Relaxed structures: BaZrO3

The amount of Cl in strained BaZrO3 was varied, by putting it in place of one O atom (site 1 of 2) in cells of 30, 20 and 10 atoms. In each cell the atoms and the lattice normal to the strained plane relaxed.

Cl substituting for O (site 1 of 2) in BaZrO3 (P4/mmm), under +1.5% of biaxial strain in the (001) plane, 5.56% Cl, spin-polarized, relaxed in PBE (VASP):
{"group": "C2/m", "cell": {"a": 12.069, "b": 8.599, "c": 9.516, "beta": 107.7}, "sites": [["Ba", "4e", 0.25, 0.25, 0], ["Ba", "8j", 0.0812, 0.2424, 0.3253], ["Cl", "2d", 0, 0.5, 0.5], ["O", "2c", 0, 0, 0.5], ["O", "4g", 0, 0.2496, 0], ["O", "4i", 0.0844, 0, 0.8327], ["O", "4i", 0.094, 0.5, 0.8433], ["O", "4i", 0.1581, 0, 0.1595], ["O", "4i", 0.1617, 0.5, 0.1746], ["O", "4i", 0.2407, 0, 0.488], ["O", "8j", 0.1749, 0.2515, 0.6749], ["Zr", "2a", 0, 0, 0], ["Zr", "2b", 0, 0.5, 0], ["Zr", "4i", 0.1691, 0, 0.6654], ["Zr", "4i", 0.1888, 0.5, 0.6896]]}

Cl substituting for O (site 1 of 2) in BaZrO3 (P4/mmm), under +1.5% of biaxial strain in the (001) plane, 8.33% Cl, spin-polarized, relaxed in PBE (VASP):
{"group": "Immm", "cell": {"a": 8.51, "b": 8.599, "c": 8.599}, "sites": [["Ba", "8n", 0.2449, 0.2446, 0.5], ["Cl", "2a", 0, 0, 0], ["O", "2b", 0, 0.5, 0.5], ["O", "2c", 0, 0, 0.5], ["O", "2d", 0, 0.5, 0], ["O", "8l", 0, 0.2495, 0.2599], ["O", "8m", 0.249, 0, 0.2591], ["Zr", "4i", 0, 0, 0.2741], ["Zr", "4j", 0, 0.5, 0.2504]]}

Cl substituting for O (site 1 of 2) in BaZrO3 (P4/mmm), under +1.5% of biaxial strain in the (001) plane, 16.7% Cl, relaxed in PBE (VASP) (doubtful):
10
Lattice="0.024 -4.2995 4.3534 4.2756 0 -4.3295 0.024 4.2995 4.3534" pbc="T T T"
O 4.285 -1.848 -2.16
O 4.285 1.828 -2.16
O 2.125 -2.005 0.004
O 2.125 1.984 0.004
Ba 0.209 -0.01 0.188
Zr 2.117 -2.361 2.159
Zr 2.117 2.341 2.159
Cl 2.595 -0.01 2.385
Ba 0.052 -0.01 4.236
O 1.824 -0.01 6.372
